Crystal record: ZrTiSi2Ge2 (P2)

This crystal was derived from ZrTiSi4 (F222; itself made from TiSi2 by substitution) by making a 2 + 2 superlattice of Si and Ge (100) planes (on the ordered crystal's own axes).

How was it computed?
Structure relaxed by r2SCAN in the program VASP. Relaxed separately: PBEsol (VASP) and the machine-learned potential PET-OMat-S.

Computing times, on virtual CPUs of a shared server
Method | k-points | One run
r2SCAN (VASP) | 5×6×5 | not given
r2SCAN (GPAW) | 5×6×5 | 5.5 min on 8 CPUs
PBEsol (VASP) | 5×6×5 | not given
MS2 (GPAW) | 5×6×5 | 7.4 min on 8 CPUs
PET-OMat-S | n/a | under 1 s on 1 CPU
One run is the wall time to compute the 12-atom cell from scratch, at fixed geometry with those k-points, plus any analysis of its bands, orbitals and charges, which differs between methods.

The density of states is a broadened average over interpolated bands, and can be 20% or more from the value at the Fermi level itself.

Where are the atoms?
The crystal is monoclinic, P2 (No. 3), with a = 6.204 Å, b = 5.049 Å, c = 6.207 Å, β = 91.4°. Its sites are Ge 2e (0.160, 0.995, 0.165), 2e (0.662, 0.253, 0.167); Si 2e (0.345, 0.506, 0.351), 2e (0.161, 0.746, 0.654); Ti 1d (1/2, 0.997, 1/2), 1a (0, 0.502, 0); Zr 1b (0, 0.253, 1/2), 1c (1/2, 0.748, 0).

What does the calculation predict?
Formation energy (eV/atom): r2SCAN gives −0.456, PBEsol gives −0.586, PET-OMat-S gives −0.484
Volume per atom (Å³): r2SCAN gives 16.20, PBEsol gives 15.86, PET-OMat-S gives 16.45
Bulk modulus (GPa): PET-OMat-S gives 116
Density of states within 0.4 eV of E_F (states/eV per atom): r2SCAN gives 0.33, PBEsol gives 0.35

It has no band gap in r2SCAN, and the states at the Fermi level are mainly Ti d and Zr d.

What is known of its stability?
At 0 K, PET-OMat-S finds no imaginary vibration in a supercell of 24 atoms.